Orthorhombic Rb2P2SO5 from first principles

This crystal was modelled from CsPS3 (Immm) by replacing 83.3% of the S by O in an ordered pattern, then replacing Cs by Rb.

Method
Structure relaxed by PBEsol in our DFT code. Also run on that structure: the hybrid HSE06 (our DFT code). Relaxed separately: the machine-learned potential SevenNet-l3i5.

Computing times, on virtual CPUs of a shared AMD EPYC server
Method | k-points | One run
PBEsol (our DFT code) | 5×5×5 | 29 s on 1 CPU
r2SCAN (our DFT code) | 5×5×5 | 26 s on 1 CPU
mTASK (VASP) | 5×5×5 | not given
HISS (our DFT code) | 3×3×3 | 48 s on 1 CPU
HSE06 (our DFT code) | 3×3×3 | 45 s on 1 CPU
HSE06+BSE (VASP) | 5×5×5 | not given
SevenNet-l3i5 | n/a | under 1 s on 1 CPU
One run is the wall time to compute the 10-atom cell from scratch, at fixed geometry with those k-points, plus any analysis of its bands, orbitals and charges, which differs between methods. The time of a method with +BSE in its name includes its semilocal bands and screening, but not the run whose gap it borrows.

A machine-learned potential finds that this structure, once disturbed, distorts and gains at least 29 meV per atom. The formation energy's elemental references include orthorhombic P and the S8 molecule.

Structure
The crystal is orthorhombic, Imm2 (No. 44), with a = 6.405 Å, b = 8.302 Å, c = 7.802 Å. Its sites are P 4d (0, 0.344, 0.996); O 2b (1/2, 0, 0.364), 8e (0.298, 0.246, 0.480); S 2b (0, 1/2, 0.214); Rb 2a (0, 0, 0.751), 2a (0, 0, 0.259).

Properties
Property | Method and value
Band gap (eV) | PBEsol gives 3.97, HSE06 gives 5.46
Formation energy (eV/atom) | PBEsol gives −1.929, SevenNet-l3i5 gives −1.888
Volume per atom (Å³) | PBEsol gives 20.74, SevenNet-l3i5 gives 22.28
Harmonic-mean electron mass (m_e) | PBEsol gives 0.592
Harmonic-mean hole mass (m_e) | PBEsol gives 1.90
Mean electronic permittivity | PBEsol gives 2.42

In PBEsol the gap is direct; the valence edge is mainly S p and O p. mTASK in the program VASP disagrees on the harmonic-mean electron mass, giving 1.930 m_e. Local-orbital PBEsol in the program SIESTA disagrees on the harmonic-mean electron mass, giving 0.814 m_e. Excitons were added by the Bethe-Salpeter equation (HSE06+BSE, in VASP), on PBEsol bands moved rigidly to the gap of HSE06. In tests, such excitons' binding energies lay up to 35% above those of published calculations. The ions are held still. In a polar crystal their screening weakens the real binding, at times severalfold if it is well under 1 eV. The equation's k-mesh and limited bands can put its refractive index 5% off, or 10% near the absorption edge. HSE06's gap is often 1 to 3 eV too narrow in a wide-gap crystal, and about 1 eV in a thin film, which puts the excitons too low by as much, and an index up to 15% too high. In HSE06+BSE, the lowest direct exciton's binding energy is 2.27 eV and the mean refractive index at 589 nm is 1.69. The binding energy counts from the smallest direct gap, and that exciton is dark or weak.

Stability
At 0 K, PBEsol finds it unstable, with imaginary vibration at the zone centre (down to 69i cm⁻¹).